Relaxed structures: BaSrNBr

In BaSrNBr, every Br atom was replaced by Cl or I. Each began in the structure of BaSrNBr, and the atoms and the lattice relaxed within its symmetry.

BaSrNCl (R3m), relaxed in PBEsol (VASP):
{"group": "R3m", "cell": {"a": 3.952, "c": 21.957}, "sites": [["Ba", "3a", 0, 0, 0.7706], ["Cl", "3a", 0, 0, 0.9923], ["N", "3a", 0, 0, 0.5043], ["Sr", "3a", 0, 0, 0.2328]]}

BaSrNCl (R3m), held on the lattice of BaSrNBr, relaxed in PBEsol (VASP):
{"group": "R3m", "cell": {"a": 3.988, "c": 22.809}, "sites": [["Ba", "3a", 0, 0, 0.2275], ["Cl", "3a", 0, 0, 0.0087], ["N", "3a", 0, 0, 0.4958], ["Sr", "3a", 0, 0, 0.768]]}
